Relaxed structures: TlGa2P3

In TlGa2P3, every P atom was replaced by As or Sb. Each began in the structure of TlGa2P3, and the atoms and the lattice relaxed within its symmetry.

TlGa2As3 (I-4m2), held on the lattice of TlGa2P3, relaxed in PBE (VASP):
{"group": "I-4m2", "cell": {"a": 4.013, "c": 17.253}, "sites": [["As", "2c", 0, 0.5, 0.25], ["As", "4f", 0, 0.5, 0.5953], ["Ga", "4e", 0, 0, 0.328], ["Tl", "2a", 0, 0, 0]]}
